Relaxed structures: GeSi7

In GeSi7, every Ge atom was replaced by C or Sn. Each began in the structure of GeSi7, and the atoms and the lattice relaxed within its symmetry.

GeSi7 (P-4m2), relaxed in PBEsol (VASP):
{"group": "P-4m2", "cell": {"a": 3.862, "c": 10.92}, "sites": [["Ge", "1d", 0, 0, 0.5], ["Si", "1a", 0, 0, 0], ["Si", "2f", 0.5, 0.5, 0.248], ["Si", "2g", 0, 0.5, 0.124], ["Si", "2g", 0, 0.5, 0.6285]]}

CSi7 (P-4m2), relaxed in PBEsol (VASP):
{"group": "P-4m2", "cell": {"a": 3.642, "c": 10.41}, "sites": [["C", "1d", 0, 0, 0.5], ["Si", "1a", 0, 0, 0], ["Si", "2f", 0.5, 0.5, 0.2709], ["Si", "2g", 0, 0.5, 0.1359], ["Si", "2g", 0, 0.5, 0.5928]]}

SnSi7 (P-4m2), relaxed in PBEsol (VASP):
{"group": "P-4m2", "cell": {"a": 3.932, "c": 11.182}, "sites": [["Si", "1a", 0, 0, 0], ["Si", "2f", 0.5, 0.5, 0.2387], ["Si", "2g", 0, 0.5, 0.1193], ["Si", "2g", 0, 0.5, 0.6437], ["Sn", "1d", 0, 0, 0.5]]}

SnSi7 (P-4m2), held on the lattice of GeSi7, relaxed in PBEsol (VASP):
{"group": "P-4m2", "cell": {"a": 3.863, "c": 10.91}, "sites": [["Si", "1a", 0, 0, 0], ["Si", "2f", 0.5, 0.5, 0.2384], ["Si", "2g", 0, 0.5, 0.1192], ["Si", "2g", 0, 0.5, 0.6443], ["Sn", "1d", 0, 0, 0.5]]}
